Relaxed structures: TiMo3N4

Biaxial strain was applied to TiMo3N4 in the (001) plane. Positive strain is tensile. Indices refer to the conventional cell of the ordered crystal (P2/m). On the hexagonal axes of the simpler crystal in which Ti and Mo aren't told apart, (001) is of the type {0001}. The atoms and the rest of the lattice relaxed, so that the only stress is the imposed one.

TiMo3N4 (P2/m), +1.5% biaxial strain in the (001) plane, relaxed in r2SCAN (VASP):
{"group": "P2/m", "cell": {"a": 5.007, "b": 2.901, "c": 5.579, "beta": 90.2}, "sites": [["Mo", "1a", 0, 0, 0], ["Mo", "1c", 0, 0, 0.5], ["Mo", "1e", 0.5, 0.5, 0], ["N", "2m", 0.3364, 0, 0.257], ["N", "2n", 0.1685, 0.5, 0.7469], ["Ti", "1h", 0.5, 0.5, 0.5]]}

TiMo3N4 (P2/m), +1.5% biaxial strain in the (001) plane, relaxed in PBEsol (VASP):
{"group": "P2/m", "cell": {"a": 4.968, "b": 2.875, "c": 5.553, "beta": 90.12}, "sites": [["Mo", "1a", 0, 0, 0], ["Mo", "1c", 0, 0, 0.5], ["Mo", "1e", 0.5, 0.5, 0], ["N", "2m", 0.3353, 0, 0.255], ["N", "2n", 0.1683, 0.5, 0.7478], ["Ti", "1h", 0.5, 0.5, 0.5]]}

TiMo3N4 (P2/m), +3% biaxial strain in the (001) plane, relaxed in r2SCAN (VASP):
{"group": "P2/m", "cell": {"a": 5.081, "b": 2.944, "c": 5.536, "beta": 90.22}, "sites": [["Mo", "1a", 0, 0, 0], ["Mo", "1c", 0, 0, 0.5], ["Mo", "1e", 0.5, 0.5, 0], ["N", "2m", 0.3364, 0, 0.2573], ["N", "2n", 0.1684, 0.5, 0.7467], ["Ti", "1h", 0.5, 0.5, 0.5]]}

TiMo3N4 (P2/m), +3% biaxial strain in the (001) plane, relaxed in PBEsol (VASP):
{"group": "P2/m", "cell": {"a": 5.042, "b": 2.917, "c": 5.513, "beta": 90.14}, "sites": [["Mo", "1a", 0, 0, 0], ["Mo", "1c", 0, 0, 0.5], ["Mo", "1e", 0.5, 0.5, 0], ["N", "2m", 0.3352, 0, 0.2552], ["N", "2n", 0.1681, 0.5, 0.7477], ["Ti", "1h", 0.5, 0.5, 0.5]]}

TiMo3N4 (P2/m), +4.5% biaxial strain in the (001) plane, relaxed in r2SCAN (VASP):
{"group": "P2/m", "cell": {"a": 5.155, "b": 2.987, "c": 5.493, "beta": 90.25}, "sites": [["Mo", "1a", 0, 0, 0], ["Mo", "1c", 0, 0, 0.5], ["Mo", "1e", 0.5, 0.5, 0], ["N", "2m", 0.3364, 0, 0.2574], ["N", "2n", 0.1684, 0.5, 0.7464], ["Ti", "1h", 0.5, 0.5, 0.5]]}

TiMo3N4 (P2/m), +4.5% biaxial strain in the (001) plane, relaxed in PBEsol (VASP):
{"group": "P2/m", "cell": {"a": 5.115, "b": 2.96, "c": 5.473, "beta": 90.16}, "sites": [["Mo", "1a", 0, 0, 0], ["Mo", "1c", 0, 0, 0.5], ["Mo", "1e", 0.5, 0.5, 0], ["N", "2m", 0.3351, 0, 0.2553], ["N", "2n", 0.1679, 0.5, 0.7475], ["Ti", "1h", 0.5, 0.5, 0.5]]}

TiMo3N4 (P2/m), +4.5% biaxial strain in the (001) plane, other dimensions held, relaxed in r2SCAN (VASP):
{"group": "P2/m", "cell": {"a": 5.155, "b": 2.987, "c": 5.621, "beta": 90.18}, "sites": [["Mo", "1a", 0, 0, 0], ["Mo", "1c", 0, 0, 0.5], ["Mo", "1e", 0.5, 0.5, 0], ["N", "2m", 0.3359, 0, 0.2571], ["N", "2n", 0.1679, 0.5, 0.7468], ["Ti", "1h", 0.5, 0.5, 0.5]]}

TiMo3N4 (P2/m), +4.5% biaxial strain in the (001) plane, other dimensions held, relaxed in PBEsol (VASP):
{"group": "P2/m", "cell": {"a": 5.115, "b": 2.96, "c": 5.594, "beta": 90.1}, "sites": [["Mo", "1a", 0, 0, 0], ["Mo", "1c", 0, 0, 0.5], ["Mo", "1e", 0.5, 0.5, 0], ["N", "2m", 0.3345, 0, 0.2546], ["N", "2n", 0.1676, 0.5, 0.748], ["Ti", "1h", 0.5, 0.5, 0.5]]}
